Relaxed structures: In2AlSb3

Films of In2AlSb3 with (010) faces were cut to different thicknesses. Each has the bulk's composition, and bare surfaces. Indices refer to the conventional cell of the ordered crystal (Imm2). On the cubic axes of the simpler crystal in which Al and In aren't told apart, (010) is of the type {110}. The in-plane lattice was held at the bulk's, and all atoms relaxed.

In2AlSb3 (Imm2), relaxed in HSE06:
{"group": "Imm2", "cell": {"a": 4.538, "b": 13.601, "c": 6.415}, "sites": [["Al", "2b", 0, 0.5, 0.9998], ["In", "4d", 0, 0.1647, 0.0002], ["Sb", "2a", 0, 0, 0.2707], ["Sb", "4d", 0, 0.3396, 0.2395]]}

The (010) surface of In2AlSb3 (Imm2), 6.8 Å film, relaxed in HSE06:
6
Lattice="4.5362 0.0019 0 -0.0027 6.4104 0 0 0 17.4631" pbc="T T F"
Sb -0.001 1.48 6.281
In 2.267 2.983 6.939
Al 0 0.317 8.732
Sb 2.266 5.184 8.732
In 2.267 2.983 10.524
Sb -0.001 1.48 11.182

The (010) surface of In2AlSb3 (Imm2), 6.8 Å film, relaxed in PBEsol:
6
Lattice="4.5249 0.0016 0 -0.0031 6.3834 0 0 0 17.4631" pbc="T T F"
Sb -0.001 1.467 6.275
In 2.261 2.958 6.968
Al 0 0.34 8.732
Sb 2.26 5.176 8.732
In 2.261 2.958 10.495
Sb -0.001 1.467 11.188

The (010) surface of In2AlSb3 (Imm2), 13.5 Å film, relaxed in HSE06:
12
Lattice="4.5362 0.0019 0 -0.0027 6.4104 0 0 0 24.238" pbc="T T F"
Sb -0.001 1.428 6.254
In 2.267 2.848 7.069
Al 0 0.136 8.597
Sb 2.266 5.071 8.772
Sb -0.001 1.63 10.839
In 2.267 3.314 11.024
In 0 0.108 13.214
Sb 2.266 4.836 13.399
Sb -0.001 1.865 15.466
Al 2.267 3.342 15.641
In -0.003 6.052 17.169
Sb 2.266 4.634 17.984

The (010) surface of In2AlSb3 (Imm2), 13.5 Å film, relaxed in PBEsol:
12
Lattice="4.5249 0.0016 0 -0.0031 6.3834 0 0 0 24.238" pbc="T T F"
Sb -0.001 1.425 6.265
In 2.261 2.819 7.126
Al 0 0.14 8.603
Sb 2.26 5.057 8.797
Sb -0.001 1.626 10.838
In 2.261 3.299 11.034
In 0 0.106 13.204
Sb 2.26 4.818 13.4
Sb -0.001 1.864 15.441
Al 2.261 3.333 15.635
In -0.003 6.01 17.112
Sb 2.26 4.617 17.974

The (010) surface of In2AlSb3 (Imm2), 13.5 Å film, relaxed in r2SCAN:
12
Lattice="4.5438 0.0019 0 -0.0027 6.4248 0 0 0 24.238" pbc="T T F"
Sb -0.001 1.431 6.25
In 2.271 2.852 7.067
Al 0 0.136 8.595
Sb 2.27 5.084 8.767
Sb -0.001 1.634 10.837
In 2.27 3.322 11.022
In 0 0.109 13.216
Sb 2.27 4.848 13.401
Sb -0.001 1.871 15.471
Al 2.27 3.349 15.643
In -0.003 6.063 17.171
Sb 2.27 4.644 17.988

The (010) surface of In2AlSb3 (Imm2), 20.3 Å film, relaxed in HSE06:
18
Lattice="4.5362 0.0019 0 -0.0027 6.4104 0 0 0 31.0129" pbc="T T F"
Sb -0.001 1.391 6.247
In 2.267 2.818 7.045
Al 0 0.109 8.597
Sb 2.266 5.041 8.743
Sb -0.001 1.589 10.849
In 2.267 3.274 10.979
In 0 0.076 13.245
Sb 2.266 4.814 13.339
Sb -0.001 1.794 15.506
Al 2.267 3.263 15.506
Sb 2.266 4.814 17.674
In 0 0.076 17.768
In 2.267 3.274 20.034
Sb -0.001 1.589 20.164
Sb 2.266 5.041 22.27
Al 0 0.109 22.416
In 2.267 2.818 23.968
Sb -0.001 1.391 24.766

The (010) surface of In2AlSb3 (Imm2), 20.3 Å film, relaxed in PBEsol:
18
Lattice="4.5249 0.0016 0 -0.0031 6.3834 0 0 0 31.0129" pbc="T T F"
Sb -0.001 1.387 6.273
In 2.261 2.79 7.113
Al 0 0.116 8.62
Sb 2.26 5.029 8.777
Sb -0.001 1.584 10.867
In 2.261 3.259 10.997
In 0 0.075 13.251
Sb 2.26 4.795 13.348
Sb -0.001 1.782 15.506
Al 2.261 3.243 15.506
Sb 2.26 4.795 17.665
In 0 0.075 17.762
In 2.261 3.259 20.016
Sb -0.001 1.584 20.146
Sb 2.26 5.029 22.236
Al 0 0.116 22.393
In 2.261 2.79 23.9
Sb -0.001 1.387 24.74
